Mg3Sc4Ru (P4/mmm)

The starting structure is a calculated one from the Alexandria database (agm005983679).

Method
The geometry is from r2SCAN (our DFT code, 500 eV cutoff) under symmetry constraints. Values from the hybrid HSE06 (our DFT code) and PBEsol (our DFT code) follow a separate relaxation.

Computing times, on virtual CPUs of a shared AMD EPYC server
Method | k-points | One run
r2SCAN (our DFT code) | 11×11×2 | 48 s on 1 CPU
r2SCAN (VASP) | 11×11×2 | not given
PBEsol (our DFT code) | 11×11×2 | 29 s on 1 CPU
r2SCAN (our DFT code, second run) | 11×11×2 | 30 s on 1 CPU
HSE06 (our DFT code) | 9×9×2 | 48 s on 4 CPUs
PBEsol+DMFT (w2dynamics) | 10×10×2 | not given
One run is the wall time to compute the 8-atom cell from scratch, at fixed geometry with those k-points, plus any analysis of its bands, orbitals and charges, which differs between methods. DMFT's k-points and times are for primitive cells, which can have fewer atoms, and one run covers its bands and all the iterations of its loop.

The resistivity is only the part that phonons cause in a perfect, ordered crystal, by the Boltzmann equation with harmonic phonons and no thermal expansion. In tests, half of 74 compounds measured 1.1 to 2 times r2SCAN's value, or 1.2 to 2.1 times PBEsol's, in part from their defects. A quarter measured more, carbides often several times as much, and a few about a third less than was computed. The mean over directions is the inverse of the mean conductivity, and is near a polycrystal's value. HSE06 tends to make a metal's bands too wide and its moments too large, so a GGA is often nearer to measurement.

Structure
The crystal is tetragonal (P4/mmm). Its primitive cell in POSCAR format:
Mg3Sc4Ru
1.0
3.2543 0 0
0 3.2543 0
0 0 16.447
Mg Sc Ru
3 4 1
Direct
0.5 0.5 0
0.5 0.5 0.2678
0.5 0.5 0.7322
0 0 0.1346
0 0 0.8654
0 0 0.4082
0 0 0.5918
0.5 0.5 0.5

Properties
Method | Formation energy (eV/atom) | Volume per atom (Å³) | Resistivity from phonons at 300 K (mean over directions), in μΩ cm | Bulk modulus (GPa)
r2SCAN | −0.243 | 21.77 | n/a | n/a
HSE06 | −0.287 | 21.83 | n/a | 62
PBEsol | −0.201 | 21.20 | 33.1 | 61

It has no band gap in r2SCAN, and the states at the Fermi level are mainly Sc d. It has none in HSE06 either. Dynamical mean-field theory (PBEsol+DMFT in w2dynamics; U = 4.7 eV and J = 0.62 eV on Ru d) describes the paramagnet at 600 K. Such results depend on U and J. The paramagnet is a Fermi liquid. It has a mass enhancement of 1.0 and no large unscreened d moment.

Stability
At 0 K, PBEsol finds no imaginary vibration in a supercell of 256 atoms, though the machine-learned potential SevenNet-0 finds it unstable, with imaginary vibration in a supercell of 32 atoms (down to 28i cm⁻¹).